Relaxed structures: Pb3SnHg2Te6

In Pb3SnHg2Te6, every Sn atom was replaced by Mg, Zn or Ge. Each began in the structure of Pb3SnHg2Te6, and the atoms and the lattice relaxed within its symmetry.

Pb3SnHg2Te6 (Cmmm), unstable to distortion according to a learned potential, relaxed in PBEsol (GPAW):
{"group": "Cmmm", "cell": {"a": 6.274, "b": 18.73, "c": 6.282}, "sites": [["Hg", "4i", 0, 0.3361, 0], ["Pb", "2a", 0, 0, 0], ["Pb", "4j", 0, 0.1692, 0.5], ["Sn", "2c", 0, 0.5, 0.5], ["Te", "2b", 0, 0.5, 0], ["Te", "2d", 0, 0, 0.5], ["Te", "4i", 0, 0.1719, 0], ["Te", "4j", 0, 0.3372, 0.5]]}

Pb3MgHg2Te6 (Cmmm), unstable to distortion according to a learned potential, relaxed in PBEsol (GPAW):
{"group": "Cmmm", "cell": {"a": 6.257, "b": 18.428, "c": 6.257}, "sites": [["Hg", "4i", 0, 0.3371, 0], ["Mg", "2c", 0, 0.5, 0.5], ["Pb", "2a", 0, 0, 0], ["Pb", "4j", 0, 0.1699, 0.5], ["Te", "2b", 0, 0.5, 0], ["Te", "2d", 0, 0, 0.5], ["Te", "4i", 0, 0.1733, 0], ["Te", "4j", 0, 0.343, 0.5]]}

Pb3ZnHg2Te6 (Cmmm), unstable to distortion according to a learned potential, relaxed in PBEsol (GPAW):
{"group": "Cmmm", "cell": {"a": 6.261, "b": 18.118, "c": 6.242}, "sites": [["Hg", "4i", 0, 0.3379, 0], ["Pb", "2a", 0, 0, 0], ["Pb", "4j", 0, 0.1709, 0.5], ["Te", "2b", 0, 0.5, 0], ["Te", "2d", 0, 0, 0.5], ["Te", "4i", 0, 0.1746, 0], ["Te", "4j", 0, 0.3503, 0.5], ["Zn", "2c", 0, 0.5, 0.5]]}

Pb3GeHg2Te6 (Cmmm), unstable to distortion according to a learned potential, relaxed in r2SCAN (VASP):
{"group": "Cmmm", "cell": {"a": 6.326, "b": 18.783, "c": 6.343}, "sites": [["Ge", "2c", 0, 0.5, 0.5], ["Hg", "4i", 0, 0.3372, 0], ["Pb", "2a", 0, 0, 0], ["Pb", "4j", 0, 0.1704, 0.5], ["Te", "2b", 0, 0.5, 0], ["Te", "2d", 0, 0, 0.5], ["Te", "4i", 0, 0.1727, 0], ["Te", "4j", 0, 0.3423, 0.5]]}

Pb3GeHg2Te6 (Cmmm), unstable to distortion according to a learned potential, relaxed in PBEsol (GPAW):
{"group": "Cmmm", "cell": {"a": 6.218, "b": 18.514, "c": 6.241}, "sites": [["Ge", "2c", 0, 0.5, 0.5], ["Hg", "4i", 0, 0.337, 0], ["Pb", "2a", 0, 0, 0], ["Pb", "4j", 0, 0.1707, 0.5], ["Te", "2b", 0, 0.5, 0], ["Te", "2d", 0, 0, 0.5], ["Te", "4i", 0, 0.1728, 0], ["Te", "4j", 0, 0.3424, 0.5]]}
